TaNb3PN3 (Cm)

This crystal was modelled from TaNb3P4 (Cm; itself made from NbP by substitution) by replacing 75% of the P by N in an ordered pattern.

Method
r2SCAN: meta-GGA DFT (our DFT code), gave the structure
PET-OMAD-S: machine-learned potential, relaxed for itself

Computing times, on virtual CPUs of a shared AMD EPYC server
Method | k-points | One run
r2SCAN (our DFT code) | 10×10×6 | 1.7 min on 1 CPU
MS0 (VASP) | 10×10×6 | not given
HSE06 (our DFT code) | 10×10×6 | 68 s on 8 CPUs
PET-OMAD-S | n/a | under 1 s on 1 CPU
One run is the wall time to compute the 8-atom cell from scratch, at fixed geometry with those k-points, plus any analysis of its bands, orbitals and charges, which differs between methods.

The formation energy's elemental references include orthorhombic P. The density of states is a broadened average over interpolated bands, and can be 20% or more from the value at the Fermi level itself.

Properties
Property | r2SCAN | PET-OMAD-S
Formation energy (eV/atom) | −1.057 | −1.075
Volume per atom (Å³) | 12.11 | 11.90
Bulk modulus (GPa) | n/a | 266
Density of states within 0.4 eV of E_F (states/eV per atom) | 0.11 | n/a

It has no band gap in r2SCAN, and the states at the Fermi level are mainly Nb d.

Stability
At 0 K, r2SCAN finds no imaginary vibration at the zone centre. Its r2SCAN energy of mixing from TaNb3P4 and TaNb3N4 in the Cm structure is +192 meV/atom.

Structure
The crystal is monoclinic (Cm). Its primitive cell in extended XYZ format, in Å:
8
Lattice="0 -2.9559 0 -5.5368 1.4779 -0.0322 1.7028 0 -5.9082" pbc="T T T"
N -2.981 -1.478 -5.665
N -3.828 -1.478 -2.75
N -0.88 -1.478 -3.456
P -1.719 -1.478 -0.52
Nb -4.237 0 -4.418
Nb -1.382 0 -5.085
Nb -5.012 0 -1.503
Ta -2.143 0 -2.385